Relaxed structures: NbOSe

In NbOSe, every Se atom was replaced by S or Te. Each began in the structure of NbOSe, and the atoms and the lattice relaxed within its symmetry.

NbOTe (Cmmm), held on the lattice of NbOSe, relaxed in PBE (VASP):
{"group": "Cmmm", "cell": {"a": 6.774, "b": 9.187, "c": 3.246}, "sites": [["Nb", "2a", 0, 0, 0], ["Nb", "2c", 0, 0.5, 0.5], ["O", "4h", 0.1884, 0, 0.5], ["Te", "4i", 0, 0.2781, 0]]}
